In4Ga3AlN8 (Pm)

The starting structure is that of GaN (P6_3mc), with 1/2 of the Ga replaced by In and 1/8 of the Ga replaced by Al in one ordered arrangement.

Method
Structure relaxed by PBE in the program VASP. Also run on that structure: the hybrid HSE06@PBE (GPAW). Relaxed separately: the machine-learned potential PET-OMAD-S.

Computing times, on virtual CPUs of a shared server
Method | k-points | One run
PBE (VASP) | 3×7×3 | not given
SCAN (VASP) | 3×7×3 | not given
HSE06@PBE (GPAW) | 2×4×2 | 5 min on 4 CPUs
PET-OMAD-S | n/a | under 1 s on 1 CPU
One run is the wall time to compute the 16-atom cell from scratch, at fixed geometry with those k-points, plus any analysis of its bands, orbitals and charges, which differs between methods.

Structure
The crystal is monoclinic (Pm). Its primitive cell in extended XYZ format, in Å:
16
Lattice="0 0.4974 8.084 -3.3692 0 0 0 -8.0071 0" pbc="T T T"
N 0 -4.95 3.667
N -1.685 -7.666 5.01
N -1.685 -7.048 1.884
N 0 -1.409 3.075
N 0 -1.149 0.024
N -1.685 -3.649 1.334
N -1.685 -2.862 5.908
N 0 -5.592 7.356
Al -1.685 -0.411 3.269
Ga -1.685 -5.184 2.637
Ga 0 -7.348 0.798
Ga 0 -2.53 1.433
In 0 -6.373 5.314
In -1.685 -0.905 6.792
In -1.685 -4.268 7.53
In 0 -2.986 4.598

Stability
At 0 K, PET-OMAD-S finds no imaginary vibration in a supercell of 64 atoms.

Properties
Property | Method and value
Band gap (eV) | PBE gives 0.53, HSE06@PBE gives 1.52
Formation energy (eV/atom) | PBE gives −0.251, PET-OMAD-S gives −0.376
Volume per atom (Å³) | PBE gives 13.63, PET-OMAD-S gives 13.20
Bulk modulus (GPa) | PET-OMAD-S gives 153

In PBE the gap is direct; the valence edge is mainly N p; the conduction edge is mainly N s and In s. The tight-binding model GFN1-xTB disagrees on the bulk modulus, giving 87 GPa.